Computed properties of TaNbW2S8 (P1)

This crystal was built from TaWS4 (Cm; itself made from WS2 by substitution) by replacing 50% of the Ta by Nb in an ordered pattern.

Method
The geometry is from PBE+D3(BJ) (GPAW, 500 eV cutoff).

Computing times, on virtual CPUs of a shared server
Method | k-points | One run
PBE+D3(BJ) (GPAW) | 6×6×6 | 3 min on 8 CPUs
r2SCAN+rVV10 (VASP) | 6×6×6 | not given
One run is the wall time to compute the 12-atom cell from scratch, at fixed geometry with those k-points, plus any analysis of its bands, orbitals and charges, which differs between methods.

The density of states is a broadened average over interpolated bands, and can be 20% or more from the value at the Fermi level itself. The orbitals' densities at the program's own Fermi level add up to more than the PBE+D3(BJ) density of states. Two such values in three are over 10% too low, and some by half. The formation energy's elemental references include the S8 molecule. The k-mesh alone can make changes of about 3% in the density of states, so its trend here is hardly resolved.

Structure
data_TaNbW2S8
_symmetry_space_group_name_H-M 'P1'
_symmetry_Int_Tables_number 1
_cell_length_a 6.188
_cell_length_b 6.463
_cell_length_c 6.473
_cell_angle_alpha 60.06
_cell_angle_beta 74.73
_cell_angle_gamma 74.82
loop_
_atom_site_label
_atom_site_fract_x
_atom_site_fract_y
_atom_site_fract_z
S1 0.2637 0.7872 0.2934
S2 0.265 0.287 0.2932
S3 0.7406 0.8742 0.3816
S4 0.7392 0.3744 0.3818
S5 0.2694 0.7909 0.7835
S6 0.2693 0.2906 0.7835
S7 0.7351 0.3793 0.8739
S8 0.7353 0.8796 0.8738
Nb1 0.0018 0.501 0.9971
Ta1 0.0018 0.0019 0.9953
W1 0.0017 0.9993 0.5027
W2 0.0016 0.4971 0.5028

Properties
Property | PBE+D3(BJ)
Formation energy (eV/atom) | −1.072
Volume per atom (Å³) | 17.81
Density of states within 0.4 eV of E_F (states/eV per atom) | 0.41

It has no band gap in PBE+D3(BJ).